Relaxed structures: In2Ga3N5

In In2Ga3N5, one N atom in 25 (site 2 of 3) was replaced by O, P or As. All runs used one cell of 50 atoms, in which the atoms and the lattice relaxed.

In2Ga3N5 (I-4m2), relaxed in r2SCAN+rVV10:
{"group": "I-4m2", "cell": {"a": 3.298, "c": 23.629}, "sites": [["Ga", "2b", 0, 0, 0.5], ["Ga", "4e", 0, 0, 0.2954], ["In", "4e", 0, 0, 0.1023], ["N", "2d", 0, 0.5, 0.75], ["N", "4f", 0, 0.5, 0.1597], ["N", "4f", 0, 0.5, 0.545]]}

O substituting for N (site 2 of 3) in In2Ga3N5 (I-4m2), 1 in 25, relaxed in r2SCAN:
50
Lattice="3.3086 6.631 0 -6.6177 3.3157 0 1.6545 -4.9734 11.8674" pbc="T T T"
Ga -1.654 1.659 0.011
Ga -4.959 4.976 0.007
Ga -1.659 4.97 0.007
Ga 1.654 4.972 0.011
Ga -1.655 8.289 0.011
N -4.963 3.317 1.069
N -1.654 3.316 1.072
N 1.653 3.315 1.072
N -1.655 6.63 1.069
N 1.654 6.631 1.072
In 0.001 0.002 2.428
In -3.309 3.315 2.429
In 0 3.316 2.43
In -3.309 6.632 2.429
In -0.001 6.63 2.428
N -3.307 1.656 3.793
N 0.002 1.658 3.794
N -3.309 4.973 3.791
N -0.002 4.973 3.794
N 3.307 4.975 3.793
Ga -4.963 1.658 4.84
Ga -1.65 1.651 4.849
Ga 1.656 1.659 4.847
Ga -1.656 4.972 4.847
Ga 1.65 4.981 4.849
N -1.654 0 5.939
N 1.658 0.004 5.936
N -1.654 3.319 5.938
N 1.653 3.312 5.938
N -1.658 6.627 5.936
Ga -3.309 -0.003 7.014
Ga 0.001 0.003 7.014
Ga -3.307 3.248 6.961
Ga 0 3.316 7.019
Ga 3.307 3.384 6.961
O 3.309 1.658 8.033
N -0.004 -1.662 8.08
N -3.305 1.662 8.08
N 0.026 1.657 8.079
N -0.027 4.974 8.079
In -1.661 -1.654 9.442
In 1.654 -1.658 9.444
In -1.648 1.654 9.442
In 1.63 1.658 9.477
In -1.631 4.973 9.477
N 1.648 -3.311 10.798
N -1.654 0 10.796
N 1.661 -0.005 10.798
N -1.66 3.31 10.797
N 1.66 3.321 10.797

O substituting for N (site 2 of 3) in In2Ga3N5 (I-4m2), 1 in 25, relaxed in PBEsol:
50
Lattice="3.3064 6.6271 0 -6.6134 3.3138 0 1.6535 -4.9705 11.8462" pbc="T T T"
Ga -1.653 1.658 0.012
Ga -4.956 4.974 0.007
Ga -1.658 4.967 0.007
Ga 1.653 4.969 0.012
Ga -1.654 8.284 0.012
N -4.96 3.315 1.067
N -1.653 3.314 1.071
N 1.652 3.313 1.071
N -1.654 6.626 1.067
N 1.653 6.627 1.071
In 0.001 0.002 2.423
In -3.307 3.313 2.423
In 0 3.314 2.425
In -3.307 6.628 2.423
In -0.001 6.626 2.423
N -3.305 1.655 3.782
N 0.002 1.657 3.783
N -3.307 4.971 3.78
N -0.002 4.97 3.783
N 3.305 4.972 3.782
Ga -1.649 1.65 4.837
Ga -4.96 1.657 4.828
Ga 1.655 1.658 4.835
Ga -1.655 4.969 4.835
Ga 1.649 4.978 4.837
N -1.653 0 5.928
N 1.656 0.004 5.925
N -1.652 3.317 5.926
N 1.652 3.311 5.926
N -1.656 6.623 5.925
Ga -3.307 -0.003 7.003
Ga 0 0.003 7.003
Ga -3.305 3.245 6.951
Ga 0 3.314 7.009
Ga 3.305 3.382 6.951
O 3.307 1.657 8.025
N -0.004 -1.659 8.07
N -3.303 1.659 8.07
N 0.026 1.656 8.068
N -0.026 4.971 8.068
In -1.66 -1.653 9.426
In 1.653 -1.657 9.428
In -1.647 1.653 9.426
In 1.627 1.657 9.463
In -1.627 4.97 9.463
N 1.647 -3.308 10.779
N -1.653 0 10.776
N 1.66 -0.005 10.779
N -1.659 3.307 10.777
N 1.659 3.32 10.777

O substituting for N (site 2 of 3) in In2Ga3N5 (I-4m2), 1 in 25, relaxed in r2SCAN+rVV10:
50
Lattice="3.3001 6.6137 0 -6.6007 3.3071 0 1.6503 -4.9604 11.8404" pbc="T T T"
Ga -1.65 1.655 0.011
Ga -4.946 4.963 0.007
Ga -1.655 4.958 0.007
Ga 1.65 4.959 0.011
Ga -1.65 8.267 0.011
N -4.95 3.308 1.066
N -1.649 3.307 1.069
N 1.649 3.306 1.069
N -1.651 6.613 1.066
N 1.65 6.614 1.069
In 0.001 0.001 2.423
In -3.3 3.306 2.424
In 0 3.307 2.425
In -3.301 6.614 2.424
In -0.001 6.612 2.423
N -3.299 1.652 3.785
N 0.002 1.654 3.786
N -3.3 4.96 3.783
N -0.002 4.96 3.786
N 3.298 4.962 3.785
Ga -1.646 1.646 4.838
Ga -4.95 1.654 4.829
Ga 1.651 1.655 4.836
Ga -1.652 4.959 4.836
Ga 1.645 4.967 4.838
N -1.65 0 5.926
N 1.653 0.004 5.923
N -1.649 3.31 5.924
N 1.649 3.304 5.924
N -1.653 6.61 5.923
Ga -3.299 3.24 6.945
Ga 3.298 3.374 6.945
Ga -3.301 -0.002 6.998
Ga 0.001 0.002 6.998
Ga 0 3.307 7.003
O 3.3 1.653 8.011
N -0.004 -1.658 8.062
N -3.296 1.658 8.062
N 0.027 1.652 8.06
N -0.027 4.961 8.06
In 1.65 -1.653 9.422
In -1.657 -1.65 9.42
In -1.643 1.65 9.42
In 1.629 1.653 9.454
In -1.629 4.96 9.454
N 1.644 -3.302 10.775
N -1.65 0 10.772
N 1.656 -0.005 10.775
N -1.656 3.301 10.773
N 1.656 3.313 10.773

P substituting for N (site 2 of 3) in In2Ga3N5 (I-4m2), 1 in 25, relaxed in r2SCAN:
50
Lattice="3.3262 6.6727 0 -6.6523 3.3363 0 1.663 -5.0045 11.932" pbc="T T T"
Ga -1.657 1.673 0.018
Ga -4.966 5.032 0.039
Ga -1.686 4.977 0.039
Ga 1.657 5 0.018
Ga -1.663 8.341 0.075
N -1.671 3.324 1.102
N 1.671 3.349 1.102
N -4.99 3.355 1.097
N -1.662 6.654 1.097
N 1.663 6.673 1.066
In -0.005 0.006 2.431
In 0 3.336 2.445
In 0.005 6.667 2.431
In -3.327 3.342 2.451
In -3.325 6.667 2.451
N -3.311 1.666 3.774
N 0.019 1.662 3.785
N -3.326 5.004 3.805
N -0.019 5.01 3.785
N 3.311 5.007 3.774
Ga -1.64 1.646 4.834
Ga -4.989 1.668 4.805
Ga 1.64 5.027 4.834
Ga 1.673 1.677 4.869
Ga -1.673 4.996 4.869
N -1.663 0 5.932
N 1.639 -0.026 5.897
N -1.64 3.295 5.907
N 1.64 3.378 5.907
N -1.639 6.699 5.897
Ga -3.331 3.121 6.917
Ga 3.331 3.552 6.917
Ga -3.323 -0.06 7.03
Ga -0.003 0.06 7.03
Ga 0 3.336 7.048
N 0.025 -1.565 8.104
N -3.351 1.565 8.104
N -0.069 1.695 8.129
N 0.069 4.978 8.129
P 3.326 1.668 8.169
In -1.603 -1.674 9.495
In 1.663 -1.668 9.488
In -1.723 1.674 9.495
In 1.461 1.67 9.668
In -1.461 5.003 9.668
N 1.697 -3.288 10.916
N -1.663 0 10.862
N 1.629 -0.049 10.916
N -1.638 3.289 10.924
N 1.638 3.383 10.924

P substituting for N (site 2 of 3) in In2Ga3N5 (I-4m2), 1 in 25, relaxed in PBEsol:
50
Lattice="3.3232 6.6677 0 -6.6464 3.3338 0 1.6616 -5.0008 11.9121" pbc="T T T"
Ga -1.656 1.671 0.018
Ga -4.961 5.028 0.039
Ga -1.685 4.974 0.039
Ga 1.656 4.997 0.018
Ga -1.662 8.335 0.074
N -1.669 3.321 1.1
N 1.669 3.347 1.1
N -4.986 3.352 1.096
N -1.661 6.649 1.096
N 1.662 6.668 1.067
In -0.005 0.006 2.427
In -3.324 3.339 2.445
In 0 3.334 2.44
In -3.322 6.662 2.445
In 0.005 6.661 2.427
N -3.308 1.665 3.765
N 0.02 1.661 3.776
N -3.323 5.001 3.795
N -0.02 5.007 3.776
N 3.308 5.003 3.765
Ga -1.638 1.644 4.824
Ga -4.985 1.667 4.793
Ga 1.638 5.024 4.824
Ga 1.673 1.675 4.86
Ga -1.673 4.992 4.86
N -1.662 0 5.924
N 1.637 -0.026 5.887
N -1.637 3.292 5.898
N 1.637 3.375 5.898
N -1.637 6.694 5.887
Ga -3.328 3.114 6.906
Ga 3.328 3.553 6.906
Ga -3.321 -0.061 7.022
Ga -0.003 0.061 7.022
Ga 0 3.334 7.041
N 0.025 -1.563 8.096
N -3.348 1.563 8.096
N -0.067 1.694 8.119
N 0.067 4.974 8.119
P 3.323 1.667 8.151
In -1.603 -1.673 9.481
In 1.662 -1.667 9.474
In -1.72 1.673 9.481
In 1.463 1.669 9.651
In -1.463 4.999 9.651
N -1.662 0 10.842
N 1.695 -3.285 10.896
N 1.628 -0.048 10.896
N -1.637 3.287 10.904
N 1.637 3.38 10.904

P substituting for N (site 2 of 3) in In2Ga3N5 (I-4m2), 1 in 25, relaxed in r2SCAN+rVV10:
50
Lattice="3.3176 6.6557 0 -6.635 3.3277 0 1.6587 -4.9917 11.9049" pbc="T T T"
Ga -1.653 1.668 0.017
Ga -4.952 5.02 0.04
Ga -1.683 4.964 0.04
Ga 1.653 4.987 0.017
Ga -1.659 8.32 0.076
N -4.977 3.347 1.094
N -1.667 3.314 1.099
N 1.667 3.341 1.099
N -1.658 6.637 1.094
N 1.659 6.656 1.063
In -0.005 0.006 2.426
In -3.319 3.333 2.446
In 0 3.328 2.439
In -3.316 6.65 2.446
In 0.006 6.649 2.426
N -3.303 1.661 3.766
N 0.019 1.658 3.777
N -3.317 4.992 3.798
N -0.019 4.998 3.777
N 3.303 4.994 3.766
Ga -1.636 1.641 4.823
Ga -4.976 1.664 4.793
Ga 1.636 5.014 4.823
Ga 1.669 1.673 4.859
Ga -1.669 4.983 4.859
N -1.659 0 5.919
N 1.634 -0.026 5.883
N -1.635 3.286 5.894
N 1.635 3.369 5.894
N -1.634 6.681 5.883
Ga -3.323 3.112 6.901
Ga 3.323 3.544 6.901
Ga -3.314 -0.062 7.014
Ga -0.003 0.062 7.014
Ga 0 3.328 7.032
N 0.026 -1.559 8.084
N -3.343 1.559 8.084
N -0.07 1.691 8.11
N 0.07 4.965 8.11
P 3.318 1.664 8.152
In -1.597 -1.67 9.473
In 1.659 -1.664 9.466
In -1.721 1.67 9.473
In 1.454 1.666 9.647
In -1.454 4.99 9.647
N -1.659 0 10.837
N 1.693 -3.278 10.892
N 1.625 -0.049 10.892
N -1.634 3.28 10.9
N 1.634 3.376 10.9

As substituting for N (site 2 of 3) in In2Ga3N5 (I-4m2), 1 in 25, relaxed in r2SCAN:
50
Lattice="3.3303 6.6835 0 -6.6604 3.3416 0 1.665 -5.0126 11.9506" pbc="T T T"
Ga -1.658 1.675 0.021
Ga -4.967 5.046 0.047
Ga -1.693 4.979 0.047
Ga 1.659 5.008 0.021
Ga -1.665 8.354 0.09
N -1.675 3.326 1.108
N -4.997 3.364 1.103
N 1.675 3.358 1.108
N -1.664 6.661 1.103
N 1.665 6.683 1.067
In -0.006 0.007 2.433
In 0 3.342 2.449
In 0.006 6.676 2.433
In -3.332 3.348 2.456
In -3.329 6.677 2.456
N -3.313 1.668 3.774
N 0.022 1.664 3.786
N -3.33 5.013 3.81
N -0.022 5.019 3.786
N 3.313 5.016 3.774
Ga -1.637 1.644 4.833
Ga -4.995 1.671 4.797
Ga 1.637 5.039 4.833
Ga 1.677 1.681 4.874
Ga -1.677 5.003 4.874
N -1.665 0 5.936
N 1.637 -0.031 5.894
N -1.638 3.293 5.906
N 1.638 3.39 5.906
N -1.636 6.714 5.894
Ga -3.336 3.086 6.901
Ga 3.337 3.598 6.901
Ga -3.326 -0.072 7.039
Ga -0.004 0.072 7.039
Ga 0 3.342 7.06
N 0.03 -1.549 8.113
N -3.361 1.549 8.113
N -0.082 1.703 8.142
N 0.082 4.981 8.142
As 3.33 1.671 8.191
In -1.593 -1.679 9.509
In 1.665 -1.671 9.502
In -1.738 1.679 9.509
In 1.42 1.673 9.718
In -1.42 5.01 9.718
N 1.706 -3.284 10.944
N 1.624 -0.058 10.944
N -1.665 0 10.879
N -1.635 3.286 10.954
N 1.635 3.397 10.954

As substituting for N (site 2 of 3) in In2Ga3N5 (I-4m2), 1 in 25, relaxed in PBEsol:
50
Lattice="3.3273 6.6789 0 -6.6544 3.3394 0 1.6636 -5.0091 11.9308" pbc="T T T"
Ga -1.657 1.673 0.02
Ga -4.962 5.042 0.047
Ga -1.692 4.976 0.047
Ga 1.657 5.005 0.02
Ga -1.664 8.349 0.09
N -1.673 3.323 1.107
N -4.992 3.362 1.102
N 1.673 3.356 1.107
N -1.662 6.656 1.102
N 1.664 6.679 1.067
In -0.006 0.008 2.428
In 0 3.339 2.444
In 0.006 6.671 2.428
In -3.328 3.346 2.451
In -3.326 6.672 2.451
N -3.309 1.667 3.764
N 0.024 1.663 3.777
N -3.327 5.009 3.8
N -0.024 5.016 3.777
N 3.309 5.012 3.764
Ga -1.635 1.642 4.822
Ga -4.991 1.67 4.785
Ga 1.635 5.036 4.822
Ga 1.677 1.68 4.865
Ga -1.677 4.999 4.865
N -1.664 0 5.928
N 1.634 -0.031 5.884
N -1.635 3.291 5.897
N 1.635 3.388 5.897
N -1.634 6.71 5.884
Ga -3.333 3.077 6.889
Ga 3.333 3.602 6.889
Ga -3.324 -0.073 7.031
Ga -0.003 0.073 7.031
Ga 0 3.339 7.052
N 0.03 -1.547 8.105
N -3.357 1.547 8.105
N -0.08 1.702 8.133
N 0.08 4.977 8.133
As 3.327 1.67 8.171
In -1.593 -1.678 9.496
In 1.664 -1.67 9.488
In -1.734 1.678 9.496
In 1.422 1.672 9.702
In -1.422 5.007 9.702
N 1.704 -3.281 10.924
N 1.623 -0.058 10.924
N -1.664 0 10.859
N -1.634 3.284 10.935
N 1.634 3.395 10.935

As substituting for N (site 2 of 3) in In2Ga3N5 (I-4m2), 1 in 25, relaxed in r2SCAN+rVV10:
50
Lattice="3.3216 6.6662 0 -6.6429 3.3329 0 1.6607 -4.9995 11.923" pbc="T T T"
Ga -1.654 1.671 0.019
Ga -4.953 5.034 0.047
Ga -1.69 4.965 0.047
Ga 1.654 4.995 0.019
Ga -1.661 8.333 0.092
N -1.671 3.316 1.105
N 1.671 3.35 1.105
N -4.984 3.356 1.1
N -1.659 6.643 1.1
N 1.661 6.666 1.063
In -0.007 0.008 2.427
In 0 3.333 2.443
In 0.007 6.658 2.427
In -3.323 3.34 2.451
In -3.32 6.659 2.451
N -3.304 1.663 3.766
N 0.023 1.66 3.778
N -3.321 5 3.802
N -0.023 5.006 3.778
N 3.304 5.003 3.766
Ga -1.633 1.64 4.822
Ga -4.982 1.666 4.786
Ga 1.633 5.026 4.822
Ga 1.673 1.677 4.864
Ga -1.673 4.99 4.864
N -1.661 0 5.922
N 1.632 -0.03 5.88
N -1.633 3.285 5.892
N 1.633 3.381 5.892
N -1.632 6.696 5.88
Ga -3.328 3.077 6.885
Ga 3.328 3.589 6.885
Ga -3.318 -0.073 7.021
Ga -0.004 0.073 7.021
Ga 0 3.333 7.043
N 0.031 -1.544 8.093
N -3.353 1.544 8.093
N -0.083 1.699 8.123
N 0.083 4.967 8.123
As 3.322 1.667 8.173
In -1.586 -1.675 9.487
In 1.661 -1.666 9.48
In -1.735 1.675 9.487
In 1.413 1.669 9.696
In -1.413 4.997 9.696
N 1.701 -3.274 10.919
N 1.62 -0.059 10.919
N -1.661 0 10.853
N -1.631 3.276 10.93
N 1.631 3.39 10.93
